Crystal record: Li3BiO4 (I-42m)

Li3BiO4 was built from Cu3VO4 (I-42m) by replacing Cu by Li, then replacing V by Bi.

The geometry is from PBEsol (VASP, 520 eV cutoff) under symmetry constraints. Values from the hybrid HSE06 (VASP), the machine-learned potential PET-OMat-S and r2SCAN (VASP) follow a separate relaxation.

Computing times, on virtual CPUs of a shared Intel Xeon server
Method | k-points | One run
PBEsol (VASP) | 8×8×8 | 76 s on 1 CPU
r2SCAN (VASP) | 8×8×8 | 5.6 min on 1 CPU
r2SCAN-L (VASP) | 8×8×8 | 1.8 min on 1 CPU
DD-r2SCANH (VASP) | 5×5×5 | 8.9 min on 16 CPUs
HSE06 (VASP) | 4×4×4 | 4.3 min on 16 CPUs
RPA@r2SCAN (VASP) | n/a | 40 min on 16 CPUs
PET-OMat-S | n/a | under 1 s on 1 CPU
One run is the wall time to compute the 8-atom cell from scratch, at fixed geometry with those k-points, plus any analysis of its bands, orbitals and charges, which differs between methods. One run of DD-r2SCANH (VASP) leaves out the run for its permittivity. Semilocal runs correct the energies, forces and stresses of HSE06 (VASP) for a coarse k-mesh, and a single run's time leaves them out. The RPA's time for a cell covers about twenty starts of its program, on the primitive cell and several k-meshes, which count as one run.

Spin-orbit coupling is left out of the properties listed below, though the crystal holds Bi. The HSE06 k-mesh is coarse, which can put its gap about 0.05 eV off.

The crystal is tetragonal (I-42m). Its primitive cell in extended XYZ format, in Å:
8
Lattice="-2.2883 2.2883 4.5589 2.2883 -2.2883 4.5589 2.2883 2.2883 -4.5589" pbc="T T T"
O 1.163 -1.163 3.393
O 1.125 1.125 1.166
O -1.163 1.163 3.393
O 1.163 1.163 5.725
Bi 0 0 4.559
Li 0 0 0
Li 2.288 0 2.279
Li 0 2.288 2.279

Li has 4 O at 1.96 to 1.97 Å; Bi has 4 O at 2.02 Å.

Property | PBEsol | HSE06 | PET-OMat-S | r2SCAN
Band gap (eV) | 1.39 | 3.12 | n/a | 1.88
Formation energy (eV/atom) | −1.565 | −1.539 | n/a | −1.672
Volume per atom (Å³) | 11.94 | 11.94 | 12.49 | 11.86
Mean static permittivity | 7.9 | n/a | n/a | n/a
Bulk modulus (GPa) | 60 | n/a | 54 | n/a
Harmonic-mean electron mass (m_e) | 0.462 | 0.549 | n/a | 0.529
Harmonic-mean hole mass (m_e) | n/a | 1.19 | n/a | n/a

In PBEsol the gap is direct; the valence edge is mainly O p.

At 0 K, PBEsol finds no imaginary vibration at the zone centre. The RPA's numerical error is about 5 meV per atom in a crystal with a clear gap and 15 in one without, or at times three times that, so it doesn't resolve smaller differences. In RPA@r2SCAN (VASP), at the PBEsol geometry and so with some strain energy, this crystal's formation energy from the elements is −1.658 eV/atom.